Relaxed structures: KNaTa2O6

Biaxial strain was applied to KNaTa2O6 in the (001) plane. Positive strain is tensile. The atoms and the rest of the lattice relaxed, so that the only stress is the imposed one.

KNaTa2O6 (Fm-3m), relaxed in PBEsol (VASP):
{"group": "Fm-3m", "cell": {"a": 7.94}, "sites": [["K", "4a", 0, 0, 0], ["Na", "4b", 0, 0, 0.5], ["O", "24d", 0, 0.25, 0.25], ["Ta", "8c", 0.25, 0.25, 0.25]]}

KNaTa2O6 (Fm-3m), -1.5% biaxial strain in the (001) plane, relaxed in HSE06 (VASP):
{"group": "I4/mmm", "cell": {"a": 5.523, "c": 7.973}, "sites": [["K", "2a", 0, 0, 0], ["Na", "2b", 0, 0, 0.5], ["O", "4c", 0, 0.5, 0], ["O", "8f", 0.25, 0.25, 0.25], ["Ta", "4d", 0, 0.5, 0.25]]}

KNaTa2O6 (Fm-3m), -1.5% biaxial strain in the (001) plane, relaxed in PBEsol (VASP):
{"group": "I4/mmm", "cell": {"a": 5.53, "c": 7.981}, "sites": [["K", "2a", 0, 0, 0], ["Na", "2b", 0, 0, 0.5], ["O", "4c", 0, 0.5, 0], ["O", "8f", 0.25, 0.25, 0.25], ["Ta", "4d", 0, 0.5, 0.25]]}

KNaTa2O6 (Fm-3m), -1.5% biaxial strain in the (001) plane, relaxed in r2SCAN (VASP):
{"group": "I4/mmm", "cell": {"a": 5.534, "c": 7.989}, "sites": [["K", "2a", 0, 0, 0], ["Na", "2b", 0, 0, 0.5], ["O", "4c", 0, 0.5, 0], ["O", "8f", 0.25, 0.25, 0.25], ["Ta", "4d", 0, 0.5, 0.25]]}

KNaTa2O6 (Fm-3m), -3% biaxial strain in the (001) plane, relaxed in HSE06 (VASP):
{"group": "I4/mmm", "cell": {"a": 5.439, "c": 8.019}, "sites": [["K", "2a", 0, 0, 0], ["Na", "2b", 0, 0, 0.5], ["O", "4c", 0, 0.5, 0], ["O", "8f", 0.25, 0.25, 0.25], ["Ta", "4d", 0, 0.5, 0.25]]}

KNaTa2O6 (Fm-3m), -3% biaxial strain in the (001) plane, relaxed in PBEsol (VASP):
{"group": "I4/mmm", "cell": {"a": 5.446, "c": 8.025}, "sites": [["K", "2a", 0, 0, 0], ["Na", "2b", 0, 0, 0.5], ["O", "4c", 0, 0.5, 0], ["O", "8f", 0.25, 0.25, 0.25], ["Ta", "4d", 0, 0.5, 0.25]]}

KNaTa2O6 (Fm-3m), -3% biaxial strain in the (001) plane, relaxed in r2SCAN (VASP):
{"group": "I4/mmm", "cell": {"a": 5.45, "c": 8.035}, "sites": [["K", "2a", 0, 0, 0], ["Na", "2b", 0, 0, 0.5], ["O", "4c", 0, 0.5, 0], ["O", "8f", 0.25, 0.25, 0.25], ["Ta", "4d", 0, 0.5, 0.25]]}

KNaTa2O6 (Fm-3m), -4.5% biaxial strain in the (001) plane, relaxed in HSE06 (VASP):
{"group": "I4/mmm", "cell": {"a": 5.355, "c": 8.069}, "sites": [["K", "2a", 0, 0, 0], ["Na", "2b", 0, 0, 0.5], ["O", "4c", 0, 0.5, 0], ["O", "8f", 0.25, 0.25, 0.25], ["Ta", "4d", 0, 0.5, 0.25]]}

KNaTa2O6 (Fm-3m), -4.5% biaxial strain in the (001) plane, relaxed in PBEsol (VASP):
{"group": "I4/mmm", "cell": {"a": 5.362, "c": 8.072}, "sites": [["K", "2a", 0, 0, 0], ["Na", "2b", 0, 0, 0.5], ["O", "4c", 0, 0.5, 0], ["O", "8f", 0.25, 0.25, 0.25], ["Ta", "4d", 0, 0.5, 0.25]]}

KNaTa2O6 (Fm-3m), -4.5% biaxial strain in the (001) plane, relaxed in r2SCAN (VASP):
{"group": "I4/mmm", "cell": {"a": 5.366, "c": 8.085}, "sites": [["K", "2a", 0, 0, 0], ["Na", "2b", 0, 0, 0.5], ["O", "4c", 0, 0.5, 0], ["O", "8f", 0.25, 0.25, 0.25], ["Ta", "4d", 0, 0.5, 0.25]]}

KNaTa2O6 (Fm-3m), -4.5% biaxial strain in the (001) plane, other dimensions held, relaxed in HSE06 (VASP):
{"group": "I4/mmm", "cell": {"a": 5.355, "c": 7.93}, "sites": [["K", "2a", 0, 0, 0], ["Na", "2b", 0, 0, 0.5], ["O", "4c", 0, 0.5, 0], ["O", "8f", 0.25, 0.25, 0.25], ["Ta", "4d", 0, 0.5, 0.25]]}

KNaTa2O6 (Fm-3m), -4.5% biaxial strain in the (001) plane, other dimensions held, relaxed in PBEsol (VASP):
{"group": "I4/mmm", "cell": {"a": 5.362, "c": 7.94}, "sites": [["K", "2a", 0, 0, 0], ["Na", "2b", 0, 0, 0.5], ["O", "4c", 0, 0.5, 0], ["O", "8f", 0.25, 0.25, 0.25], ["Ta", "4d", 0, 0.5, 0.25]]}

KNaTa2O6 (Fm-3m), -4.5% biaxial strain in the (001) plane, other dimensions held, relaxed in r2SCAN (VASP):
{"group": "I4/mmm", "cell": {"a": 5.366, "c": 7.946}, "sites": [["K", "2a", 0, 0, 0], ["Na", "2b", 0, 0, 0.5], ["O", "4c", 0, 0.5, 0], ["O", "8f", 0.25, 0.25, 0.25], ["Ta", "4d", 0, 0.5, 0.25]]}
